Relaxed structures: Pb2AlTaO6

Hydrostatic pressure was applied to Pb2AlTaO6. The atoms and the lattice relaxed at each pressure.

Pb2AlTaO6 (Fm-3m), relaxed in GAM (VASP):
{"group": "Fm-3m", "cell": {"a": 7.955}, "sites": [["Al", "4a", 0, 0, 0], ["O", "24e", 0, 0, 0.247], ["Pb", "8c", 0.25, 0.25, 0.25], ["Ta", "4b", 0, 0, 0.5]]}

Pb2AlTaO6 (Fm-3m), at 1.5 GPa, relaxed in HSE06 (VASP):
{"group": "Fm-3m", "cell": {"a": 7.818}, "sites": [["Al", "4a", 0, 0, 0], ["O", "24e", 0, 0, 0.2461], ["Pb", "8c", 0.25, 0.25, 0.25], ["Ta", "4b", 0, 0, 0.5]]}

Pb2AlTaO6 (Fm-3m), at 1.5 GPa, relaxed in PBEsol (VASP):
{"group": "Fm-3m", "cell": {"a": 7.81}, "sites": [["Al", "4a", 0, 0, 0], ["O", "24e", 0, 0, 0.2455], ["Pb", "8c", 0.25, 0.25, 0.25], ["Ta", "4b", 0, 0, 0.5]]}

Pb2AlTaO6 (Fm-3m), at 1.5 GPa, relaxed in r2SCAN (VASP):
{"group": "Fm-3m", "cell": {"a": 7.83}, "sites": [["Al", "4a", 0, 0, 0], ["O", "24e", 0, 0, 0.2455], ["Pb", "8c", 0.25, 0.25, 0.25], ["Ta", "4b", 0, 0, 0.5]]}

Pb2AlTaO6 (Fm-3m), at 1.5 GPa, relaxed in GAM (VASP):
{"group": "Fm-3m", "cell": {"a": 7.93}, "sites": [["Al", "4a", 0, 0, 0], ["O", "24e", 0, 0, 0.2468], ["Pb", "8c", 0.25, 0.25, 0.25], ["Ta", "4b", 0, 0, 0.5]]}

Pb2AlTaO6 (Fm-3m), at 3 GPa, relaxed in HSE06 (VASP):
{"group": "Fm-3m", "cell": {"a": 7.798}, "sites": [["Al", "4a", 0, 0, 0], ["O", "24e", 0, 0, 0.2459], ["Pb", "8c", 0.25, 0.25, 0.25], ["Ta", "4b", 0, 0, 0.5]]}

Pb2AlTaO6 (Fm-3m), at 3 GPa, relaxed in PBEsol (VASP):
{"group": "Fm-3m", "cell": {"a": 7.79}, "sites": [["Al", "4a", 0, 0, 0], ["O", "24e", 0, 0, 0.2453], ["Pb", "8c", 0.25, 0.25, 0.25], ["Ta", "4b", 0, 0, 0.5]]}

Pb2AlTaO6 (Fm-3m), at 3 GPa, relaxed in r2SCAN (VASP):
{"group": "Fm-3m", "cell": {"a": 7.811}, "sites": [["Al", "4a", 0, 0, 0], ["O", "24e", 0, 0, 0.2453], ["Pb", "8c", 0.25, 0.25, 0.25], ["Ta", "4b", 0, 0, 0.5]]}

Pb2AlTaO6 (Fm-3m), at 3 GPa, relaxed in GAM (VASP):
{"group": "Fm-3m", "cell": {"a": 7.907}, "sites": [["Al", "4a", 0, 0, 0], ["O", "24e", 0, 0, 0.2466], ["Pb", "8c", 0.25, 0.25, 0.25], ["Ta", "4b", 0, 0, 0.5]]}

Pb2AlTaO6 (Fm-3m), at 4.5 GPa, relaxed in HSE06 (VASP):
{"group": "Fm-3m", "cell": {"a": 7.78}, "sites": [["Al", "4a", 0, 0, 0], ["O", "24e", 0, 0, 0.2458], ["Pb", "8c", 0.25, 0.25, 0.25], ["Ta", "4b", 0, 0, 0.5]]}

Pb2AlTaO6 (Fm-3m), at 4.5 GPa, relaxed in PBEsol (VASP):
{"group": "Fm-3m", "cell": {"a": 7.771}, "sites": [["Al", "4a", 0, 0, 0], ["O", "24e", 0, 0, 0.2451], ["Pb", "8c", 0.25, 0.25, 0.25], ["Ta", "4b", 0, 0, 0.5]]}

Pb2AlTaO6 (Fm-3m), at 4.5 GPa, relaxed in r2SCAN (VASP):
{"group": "Fm-3m", "cell": {"a": 7.792}, "sites": [["Al", "4a", 0, 0, 0], ["O", "24e", 0, 0, 0.2451], ["Pb", "8c", 0.25, 0.25, 0.25], ["Ta", "4b", 0, 0, 0.5]]}

Pb2AlTaO6 (Fm-3m), at 4.5 GPa, relaxed in GAM (VASP):
{"group": "Fm-3m", "cell": {"a": 7.885}, "sites": [["Al", "4a", 0, 0, 0], ["O", "24e", 0, 0, 0.2464], ["Pb", "8c", 0.25, 0.25, 0.25], ["Ta", "4b", 0, 0, 0.5]]}

Pb2AlTaO6 (Fm-3m), at 6 GPa, relaxed in HSE06 (VASP):
{"group": "Fm-3m", "cell": {"a": 7.762}, "sites": [["Al", "4a", 0, 0, 0], ["O", "24e", 0, 0, 0.2456], ["Pb", "8c", 0.25, 0.25, 0.25], ["Ta", "4b", 0, 0, 0.5]]}

Pb2AlTaO6 (Fm-3m), at 6 GPa, relaxed in PBEsol (VASP):
{"group": "Fm-3m", "cell": {"a": 7.753}, "sites": [["Al", "4a", 0, 0, 0], ["O", "24e", 0, 0, 0.2449], ["Pb", "8c", 0.25, 0.25, 0.25], ["Ta", "4b", 0, 0, 0.5]]}

Pb2AlTaO6 (Fm-3m), at 6 GPa, relaxed in r2SCAN (VASP):
{"group": "Fm-3m", "cell": {"a": 7.774}, "sites": [["Al", "4a", 0, 0, 0], ["O", "24e", 0, 0, 0.245], ["Pb", "8c", 0.25, 0.25, 0.25], ["Ta", "4b", 0, 0, 0.5]]}

Pb2AlTaO6 (Fm-3m), at 6 GPa, relaxed in GAM (VASP):
{"group": "Fm-3m", "cell": {"a": 7.864}, "sites": [["Al", "4a", 0, 0, 0], ["O", "24e", 0, 0, 0.2462], ["Pb", "8c", 0.25, 0.25, 0.25], ["Ta", "4b", 0, 0, 0.5]]}
